Relaxed structures: Zr6NO2

One point defect at a time was put into Zr6NO2: N vacancy; O vacancy; N interstitial. The perfect cell has 36 atoms. Its lattice was held, and the atoms relaxed.

Zr6NO2 (Pnnm), relaxed in PBEsol:
{"group": "Pnnm", "cell": {"a": 5.129, "b": 5.626, "c": 9.721}, "sites": [["N", "2c", 0, 0.5, 0], ["O", "4e", 0, 0, 0.1642], ["Zr", "4g", 0.2496, 0.6738, 0.5], ["Zr", "8h", 0.2466, 0.66, 0.1677]]}

Zr6NO2 (Pnnm), relaxed in r2SCAN+D3(BJ)-ATM:
{"group": "Pnnm", "cell": {"a": 5.172, "b": 5.65, "c": 9.779}, "sites": [["N", "2c", 0, 0.5, 0], ["O", "4e", 0, 0, 0.1607], ["Zr", "4g", 0.2438, 0.6751, 0.5], ["Zr", "8h", 0.2483, 0.6601, 0.1681]]}

A neutral N vacancy in Zr6NO2 (Pnnm), 36-atom cell, relaxed in r2SCAN:
{"group": "C2/m", "cell": {"a": 10.373, "b": 19.613, "c": 7.681, "beta": 132.47}, "sites": [["N", "2c", 0, 0, 0.5], ["N", "4g", 0, 0.2506, 0], ["O", "8j", 0.2496, 0.419, 0.0009], ["O", "8j", 0.2498, 0.3307, 0.4981], ["Zr", "4i", 0.0365, 0.5, 0.8369], ["Zr", "4i", 0.0385, 0, 0.8272], ["Zr", "8j", 0.0436, 0.3343, 0.8381], ["Zr", "8j", 0.0441, 0.1662, 0.8389], ["Zr", "8j", 0.2028, 0.0842, 0.6583], ["Zr", "8j", 0.2093, 0.415, 0.6683], ["Zr", "8j", 0.2104, 0.2505, 0.6758]]}

A neutral N vacancy in Zr6NO2 (Pnnm), 36-atom cell, relaxed in PBEsol:
{"group": "C2/m", "cell": {"a": 10.259, "b": 19.442, "c": 7.613, "beta": 132.36}, "sites": [["N", "2c", 0, 0, 0.5], ["N", "4g", 0, 0.2504, 0], ["O", "8j", 0.2496, 0.4174, 0.0009], ["O", "8j", 0.25, 0.1677, 0.5017], ["Zr", "4i", 0.0387, 0.5, 0.8382], ["Zr", "4i", 0.042, 0, 0.8292], ["Zr", "8j", 0.0425, 0.3342, 0.838], ["Zr", "8j", 0.0432, 0.1662, 0.839], ["Zr", "8j", 0.202, 0.084, 0.6585], ["Zr", "8j", 0.2073, 0.4154, 0.6669], ["Zr", "8j", 0.2123, 0.2506, 0.6745]]}

A neutral N vacancy in Zr6NO2 (Pnnm), 36-atom cell, relaxed in r2SCAN+D3(BJ)-ATM:
{"group": "C2/m", "cell": {"a": 10.344, "b": 19.559, "c": 7.66, "beta": 132.47}, "sites": [["N", "2c", 0, 0, 0.5], ["N", "4g", 0, 0.2506, 0], ["O", "8j", 0.2496, 0.419, 0.0009], ["O", "8j", 0.2497, 0.3307, 0.498], ["Zr", "4i", 0.0361, 0.5, 0.8363], ["Zr", "4i", 0.0382, 0, 0.8273], ["Zr", "8j", 0.0436, 0.3343, 0.838], ["Zr", "8j", 0.044, 0.1662, 0.8388], ["Zr", "8j", 0.2029, 0.0842, 0.6585], ["Zr", "8j", 0.209, 0.415, 0.668], ["Zr", "8j", 0.2101, 0.2505, 0.6757]]}

A neutral O vacancy in Zr6NO2 (Pnnm), 36-atom cell, relaxed in r2SCAN:
35
Lattice="-5.1864 5.6653 0 -5.1864 -5.6653 0 5.1864 0 9.8066" pbc="T T T"
Zr -3.911 -1.936 1.637
O -5.186 0 1.575
Zr -6.462 1.936 1.637
Zr -1.303 1.965 1.632
Zr -3.883 3.7 1.632
Zr -3.884 -4.728 3.301
O -2.593 -2.833 3.29
Zr -6.479 -0.914 3.259
Zr -1.303 -0.937 3.301
Zr -3.894 0.914 3.259
O -2.593 2.833 3.345
Zr -1.274 -3.824 4.908
Zr -3.912 -1.841 4.908
N -2.601 0.015 4.897
Zr -1.272 1.843 4.912
Zr -3.915 3.823 4.912
N -2.585 5.65 4.897
O -2.593 -2.833 6.513
Zr -3.889 0.908 6.545
O -2.593 2.833 6.481
Zr -1.298 4.757 6.545
Zr -1.311 -0.907 6.553
Zr 1.311 0.907 6.553
Zr 1.286 -1.92 8.147
Zr -1.286 1.92 8.147
Zr -1.274 -3.746 8.171
Zr -3.912 -1.919 8.171
O -5.186 0 8.22
O 0 0 8.221
N 0.008 -2.817 9.804
Zr -1.305 -0.98 9.805
Zr 3.855 -1.003 9.771
Zr -3.855 1.003 9.771
Zr 1.305 0.98 9.805
N -0.008 2.817 9.804

A neutral O vacancy in Zr6NO2 (Pnnm), 36-atom cell, relaxed in PBEsol:
35
Lattice="-5.1293 5.6256 0 -5.1293 -5.6256 0 5.1293 0 9.7209" pbc="T T T"
Zr -3.875 -1.92 1.622
O -5.129 0 1.595
Zr -6.383 1.92 1.622
Zr -1.289 1.95 1.613
Zr -3.841 3.676 1.613
O -2.565 -2.813 3.229
Zr -6.419 -0.905 3.235
Zr -3.84 0.905 3.235
Zr -3.837 -4.699 3.268
Zr -1.292 -0.927 3.268
O -2.565 2.813 3.287
Zr -1.29 -3.789 4.862
Zr -3.839 -1.836 4.862
N -2.572 0.014 4.859
Zr -1.283 1.837 4.868
Zr -3.847 3.788 4.868
N -2.558 5.611 4.859
O -2.565 -2.813 6.49
Zr -1.305 -0.903 6.492
Zr -3.838 0.9 6.488
Zr 1.305 0.903 6.492
O -2.565 2.813 6.458
Zr -1.291 4.726 6.488
Zr -1.253 -3.724 8.105
Zr -3.876 -1.901 8.105
Zr 1.264 -1.908 8.079
O -5.129 0 8.129
O 0 0 8.117
Zr -1.264 1.908 8.079
N 0.008 -2.806 9.718
Zr -1.262 -0.969 9.72
Zr 3.823 -0.99 9.69
Zr -3.823 0.99 9.69
Zr 1.262 0.969 9.72
N -0.008 2.806 9.718

A neutral O vacancy in Zr6NO2 (Pnnm), 36-atom cell, relaxed in r2SCAN+D3(BJ)-ATM:
35
Lattice="-5.1722 5.6499 0 -5.1722 -5.6499 0 5.1722 0 9.7795" pbc="T T T"
Zr -3.9 -1.929 1.632
O -5.172 0 1.571
Zr -6.445 1.929 1.632
Zr -1.299 1.957 1.629
Zr -3.873 3.692 1.629
Zr -6.462 -0.913 3.249
Zr -3.883 0.913 3.249
Zr -3.874 -4.717 3.288
O -2.586 -2.825 3.28
Zr -1.298 -0.933 3.288
O -2.586 2.825 3.336
Zr -1.268 -3.813 4.893
Zr -3.904 -1.837 4.893
N -2.594 0.015 4.884
Zr -1.265 1.838 4.899
Zr -3.907 3.812 4.899
N -2.578 5.635 4.884
O -2.586 -2.825 6.495
Zr -1.307 -0.905 6.536
Zr -3.878 0.906 6.528
Zr 1.307 0.905 6.536
O -2.586 2.825 6.464
Zr -1.294 4.744 6.528
Zr -1.271 -3.736 8.147
Zr -3.902 -1.914 8.147
Zr 1.283 -1.915 8.124
Zr -1.283 1.915 8.124
O -5.172 0 8.197
O 0 0 8.201
Zr 3.842 -0.999 9.746
Zr -3.842 0.999 9.746
N 0.008 -2.81 9.777
Zr -1.306 -0.978 9.778
Zr 1.306 0.978 9.778
N -0.008 2.81 9.777

A neutral N interstitial in Zr6NO2 (Pnnm), 36-atom cell, relaxed in r2SCAN:
37
Lattice="-5.1864 5.6653 0 -5.1864 -5.6653 0 5.1864 0 9.8066" pbc="T T T"
N -5.186 -2.833 0.019
Zr -1.316 -0.961 0.033
Zr -3.87 0.961 0.033
Zr -3.897 -1.876 1.635
O -5.282 0.002 1.568
O 0.096 -0.002 1.568
Zr -6.473 1.904 1.641
Zr -1.29 1.876 1.635
Zr -3.9 3.761 1.641
N -2.593 0 1.684
Zr -1.298 -0.904 3.241
Zr -3.889 0.904 3.241
Zr -3.886 -4.747 3.259
O -2.592 -2.793 3.314
Zr -6.487 -0.918 3.259
O -2.595 2.793 3.314
Zr -1.282 -3.825 4.905
Zr -3.947 -1.843 4.919
N -7.78 0 4.896
N -2.593 0 4.877
Zr -1.239 1.843 4.919
Zr -3.904 3.825 4.905
O -2.591 -2.821 6.469
O -2.596 2.821 6.469
Zr -1.293 -0.909 6.551
Zr -3.893 0.908 6.551
Zr 1.312 0.908 6.556
Zr -1.312 4.757 6.556
Zr -1.29 -3.735 8.155
Zr -3.891 -1.918 8.161
Zr 1.29 -1.931 8.155
O -5.186 -0.018 8.229
O 0 0.018 8.229
Zr -1.295 1.918 8.161
Zr -1.344 -1.003 9.794
Zr -3.843 1.003 9.794
N 0 2.833 9.787

A neutral N interstitial in Zr6NO2 (Pnnm), 36-atom cell, relaxed in PBEsol:
37
Lattice="-5.1293 5.6256 0 -5.1293 -5.6256 0 5.1293 0 9.7209" pbc="T T T"
N -5.129 -2.813 0.021
Zr -1.267 -0.939 0.033
Zr -3.862 0.939 0.033
Zr -3.856 -1.862 1.616
O -5.232 0.004 1.596
N -2.565 0 1.635
O 0.103 -0.004 1.596
Zr -6.398 1.893 1.623
Zr -1.274 1.862 1.616
Zr -3.861 3.733 1.623
Zr -3.831 -4.71 3.233
Zr -6.427 -0.915 3.233
Zr -1.3 -0.897 3.215
Zr -3.83 0.897 3.215
O -2.562 -2.781 3.257
O -2.567 2.781 3.257
N -2.565 0 4.842
Zr -1.296 -3.791 4.859
Zr -3.876 -1.836 4.876
N -7.694 0 4.857
Zr -1.254 1.836 4.876
Zr -3.833 3.791 4.859
O -2.562 -2.804 6.449
O -2.567 2.804 6.449
Zr -1.288 -0.903 6.493
Zr -3.841 0.903 6.493
Zr 1.303 0.902 6.494
Zr -1.303 4.724 6.494
Zr -1.264 -3.71 8.086
Zr -3.86 -1.91 8.093
Zr 1.264 -1.916 8.086
O -5.127 -0.018 8.12
O -0.003 0.018 8.12
Zr -1.269 1.91 8.093
Zr -1.302 -0.99 9.704
Zr -3.828 0.99 9.704
N 0 2.813 9.712

A neutral N interstitial in Zr6NO2 (Pnnm), 36-atom cell, relaxed in r2SCAN+D3(BJ)-ATM:
37
Lattice="-5.1722 5.6499 0 -5.1722 -5.6499 0 5.1722 0 9.7795" pbc="T T T"
N -5.172 -2.825 0.019
Zr -1.313 -0.958 0.032
Zr -3.859 0.958 0.032
Zr -3.886 -1.871 1.631
O -5.268 0.002 1.564
O 0.095 -0.002 1.564
Zr -6.456 1.899 1.637
Zr -1.286 1.871 1.631
Zr -3.889 3.75 1.637
N -2.586 0 1.679
Zr -3.875 -4.733 3.249
Zr -6.47 -0.917 3.249
Zr -1.292 -0.903 3.233
Zr -3.88 0.903 3.233
O -2.585 -2.785 3.306
O -2.588 2.785 3.306
Zr -1.276 -3.814 4.891
Zr -3.939 -1.837 4.906
N -7.758 0 4.882
N -2.586 0 4.864
Zr -1.234 1.837 4.906
Zr -3.896 3.814 4.891
O -2.584 -2.814 6.451
Zr -1.29 -0.907 6.533
Zr -3.882 0.907 6.533
Zr 1.308 0.906 6.538
O -2.588 2.814 6.451
Zr -1.308 4.744 6.538
Zr -1.287 -3.724 8.132
Zr -3.881 -1.912 8.137
Zr 1.287 -1.926 8.132
Zr -1.291 1.912 8.137
O -5.172 -0.017 8.205
O 0 0.017 8.205
Zr -1.343 -0.999 9.766
Zr -3.83 0.999 9.766
N 0 2.825 9.76
